Relaxed structures from a DFT study of InGaZnO4 (R3m) with Al on 6.25% of the Ga sites (7.7×10²⁰ cm⁻³); crystal with Ga and Zn in separate layers, periodic array of neutral dopants, at the undoped r2SCAN lattice

They can include metastable forms, forms that only their symmetry keeps from distorting, and reference structures, such as a clean host or a free molecule. Many lattices were held, and may come from another functional.

A doped cell (1 Al, 15 Ga, 16 In, 64 O and 16 Zn atoms), relaxed in r2SCAN on the undoped crystal's lattice:
112
Lattice="-6.6213 3.8228 8.5883 6.6213 3.8228 8.5883 0 7.6456 -8.5883" pbc="T T T"
O -0.063 7.609 -6.066
O -1.655 6.69 -4.152
O -0.005 3.823 -4.113
O 1.652 6.694 -4.113
O -3.313 9.552 -4.113
O 0.002 9.552 -4.113
O 3.309 9.556 -4.111
In -0.007 7.641 -3.051
O -0.003 5.736 -1.985
O -1.655 8.598 -1.985
O 1.652 8.599 -1.979
Zn 0 5.734 -0.013
Zn -1.655 8.601 -0.013
Zn 1.66 8.604 -0.009
Zn 4.966 8.627 -0.008
Zn 3.333 11.455 -0.008
Zn 6.599 11.455 -0.008
O -0.001 1.897 0.557
O -1.655 4.776 0.552
O 1.656 4.778 0.553
O -3.313 7.647 0.552
O 0.002 7.647 0.552
O 3.322 7.653 0.557
O -4.978 10.519 0.557
O -1.655 10.514 0.553
O 1.668 10.519 0.557
O 4.966 10.513 0.623
Ga -0.008 1.891 2.525
O -1.655 2.862 2.508
O 1.649 2.861 2.506
Ga -1.655 4.775 2.524
Ga 1.657 4.777 2.524
O -3.311 5.734 2.509
O 0 5.734 2.509
O 3.313 5.743 2.506
Ga -3.314 7.647 2.524
Ga 0.003 7.647 2.524
Ga 3.325 7.663 2.525
O -4.97 8.604 2.508
O -1.655 8.602 2.509
O 1.66 8.604 2.508
O 4.966 8.674 2.522
Ga -4.988 10.517 2.525
Ga -1.655 10.515 2.524
Ga 1.677 10.517 2.525
Al 4.966 10.513 2.538
O 3.374 11.432 2.522
O -3.319 11.466 2.506
O 0.009 11.466 2.506
O -4.97 4.776 4.479
O -1.655 4.776 4.479
O 1.659 4.776 4.479
O 4.966 4.78 4.477
O -3.313 7.647 4.479
O 0.002 7.647 4.479
O 3.316 7.646 4.476
O -1.655 10.517 4.479
O 1.658 10.517 4.476
O 0.002 13.379 4.477
In -1.655 2.865 5.547
In -3.312 5.733 5.548
In 0.001 5.733 5.548
In -4.968 8.602 5.547
In -1.655 8.603 5.548
In 1.657 8.602 5.547
In 4.966 8.61 5.537
In 3.318 11.464 5.537
In 1.656 2.865 5.551
In 3.313 5.735 5.551
In -3.312 11.47 5.551
In 0.001 11.47 5.551
O -3.311 3.82 6.608
O 0.001 3.82 6.608
O 3.316 3.82 6.61
O -4.968 6.69 6.608
O -1.655 6.69 6.605
O 1.658 6.69 6.608
O 4.966 6.694 6.609
O -3.312 9.559 6.608
O 0.002 9.559 6.608
O 3.314 9.559 6.604
O -1.655 12.43 6.61
O 1.658 12.422 6.609
Zn -3.316 3.821 8.58
Zn 0.006 3.821 8.58
Zn -4.97 6.686 8.58
Zn -1.655 6.69 8.576
Zn 1.66 6.686 8.58
Zn 4.966 6.685 8.579
Zn -3.309 9.563 8.58
Zn -0.001 9.563 8.58
Zn 3.311 9.557 8.575
Zn 1.651 12.427 8.579
O -3.311 5.734 9.139
O 0 5.734 9.139
O 3.312 5.72 9.146
O -1.655 8.601 9.139
O 1.654 8.601 9.141
O -0.012 11.476 9.146
Ga -3.313 5.733 11.111
Ga 0.002 5.733 11.111
Ga 3.318 5.713 11.113
O -1.655 6.69 11.097
O 1.662 6.683 11.094
Ga -1.655 8.604 11.111
Ga 1.653 8.6 11.112
O -0.002 9.566 11.094
Ga -0.014 11.485 11.113
In -1.655 6.69 14.128
In 1.655 6.688 14.139
In -0.002 9.557 14.139
O -0.005 7.643 15.199
